Relaxed structures: Mg7ZnO8

In Mg7ZnO8, every Zn atom was replaced by Cu, Cd or Sn. Each began in the structure of Mg7ZnO8, and the atoms and the lattice relaxed within its symmetry.

Mg7ZnO8 (R-3m), relaxed in r2SCAN (VASP):
{"group": "R-3m", "cell": {"a": 2.974, "c": 58.256}, "sites": [["Mg", "3b", 0, 0, 0.5], ["Mg", "6c", 0, 0, 0.1251], ["Mg", "6c", 0, 0, 0.2497], ["Mg", "6c", 0, 0, 0.3754], ["O", "6c", 0, 0, 0.0628], ["O", "6c", 0, 0, 0.1874], ["O", "6c", 0, 0, 0.3116], ["O", "6c", 0, 0, 0.4377], ["Zn", "3a", 0, 0, 0]]}

Mg7ZnO8 (R-3m), relaxed in PBEsol (VASP):
{"group": "R-3m", "cell": {"a": 2.984, "c": 58.398}, "sites": [["Mg", "3b", 0, 0, 0.5], ["Mg", "6c", 0, 0, 0.1251], ["Mg", "6c", 0, 0, 0.2498], ["Mg", "6c", 0, 0, 0.3752], ["O", "6c", 0, 0, 0.0627], ["O", "6c", 0, 0, 0.1875], ["O", "6c", 0, 0, 0.3117], ["O", "6c", 0, 0, 0.4376], ["Zn", "3a", 0, 0, 0]]}

Mg7CuO8 (R-3m), spin-polarized, unstable to distortion according to a learned potential, relaxed in r2SCAN (VASP):
{"group": "R-3m", "cell": {"a": 2.97, "c": 58.142}, "sites": [["Cu", "3a", 0, 0, 0], ["Mg", "3b", 0, 0, 0.5], ["Mg", "6c", 0, 0, 0.125], ["Mg", "6c", 0, 0, 0.2499], ["Mg", "6c", 0, 0, 0.375], ["O", "6c", 0, 0, 0.0626], ["O", "6c", 0, 0, 0.1875], ["O", "6c", 0, 0, 0.3118], ["O", "6c", 0, 0, 0.4376]]}

Mg7CuO8 (R-3m), spin-polarized, unstable to distortion according to a learned potential, relaxed in PBEsol (VASP):
{"group": "R-3m", "cell": {"a": 2.98, "c": 58.23}, "sites": [["Cu", "3a", 0, 0, 0], ["Mg", "3b", 0, 0, 0.5], ["Mg", "6c", 0, 0, 0.1249], ["Mg", "6c", 0, 0, 0.2501], ["Mg", "6c", 0, 0, 0.3748], ["O", "6c", 0, 0, 0.0624], ["O", "6c", 0, 0, 0.1875], ["O", "6c", 0, 0, 0.3121], ["O", "6c", 0, 0, 0.4374]]}

Mg7CdO8 (R-3m), relaxed in r2SCAN (VASP):
{"group": "R-3m", "cell": {"a": 3.006, "c": 59.596}, "sites": [["Cd", "3a", 0, 0, 0], ["Mg", "3b", 0, 0, 0.5], ["Mg", "6c", 0, 0, 0.1262], ["Mg", "6c", 0, 0, 0.2476], ["Mg", "6c", 0, 0, 0.3786], ["O", "6c", 0, 0, 0.0655], ["O", "6c", 0, 0, 0.1869], ["O", "6c", 0, 0, 0.3075], ["O", "6c", 0, 0, 0.4393]]}

Mg7CdO8 (R-3m), relaxed in PBEsol (VASP):
{"group": "R-3m", "cell": {"a": 3.014, "c": 59.712}, "sites": [["Cd", "3a", 0, 0, 0], ["Mg", "3b", 0, 0, 0.5], ["Mg", "6c", 0, 0, 0.1261], ["Mg", "6c", 0, 0, 0.2477], ["Mg", "6c", 0, 0, 0.3784], ["O", "6c", 0, 0, 0.0654], ["O", "6c", 0, 0, 0.1869], ["O", "6c", 0, 0, 0.3077], ["O", "6c", 0, 0, 0.4392]]}

Mg7SnO8 (R-3m), unstable to distortion according to a learned potential, relaxed in PBEsol (VASP):
{"group": "R-3m", "cell": {"a": 3.021, "c": 61.037}, "sites": [["Mg", "3b", 0, 0, 0.5], ["Mg", "6c", 0, 0, 0.1271], ["Mg", "6c", 0, 0, 0.2459], ["Mg", "6c", 0, 0, 0.3811], ["O", "6c", 0, 0, 0.0677], ["O", "6c", 0, 0, 0.1865], ["O", "6c", 0, 0, 0.3044], ["O", "6c", 0, 0, 0.4406], ["Sn", "3a", 0, 0, 0]]}

Mg7CdO8 (R-3m), held on the lattice of Mg7ZnO8, relaxed in r2SCAN (VASP):
{"group": "R-3m", "cell": {"a": 2.974, "c": 58.256}, "sites": [["Cd", "3a", 0, 0, 0], ["Mg", "3b", 0, 0, 0.5], ["Mg", "6c", 0, 0, 0.1263], ["Mg", "6c", 0, 0, 0.2475], ["Mg", "6c", 0, 0, 0.3787], ["O", "6c", 0, 0, 0.0657], ["O", "6c", 0, 0, 0.1869], ["O", "6c", 0, 0, 0.3073], ["O", "6c", 0, 0, 0.4394]]}

Mg7CdO8 (R-3m), held on the lattice of Mg7ZnO8, relaxed in PBEsol (VASP):
{"group": "R-3m", "cell": {"a": 2.984, "c": 58.398}, "sites": [["Cd", "3a", 0, 0, 0], ["Mg", "3b", 0, 0, 0.5], ["Mg", "6c", 0, 0, 0.1262], ["Mg", "6c", 0, 0, 0.2476], ["Mg", "6c", 0, 0, 0.3785], ["O", "6c", 0, 0, 0.0655], ["O", "6c", 0, 0, 0.1869], ["O", "6c", 0, 0, 0.3075], ["O", "6c", 0, 0, 0.4393]]}
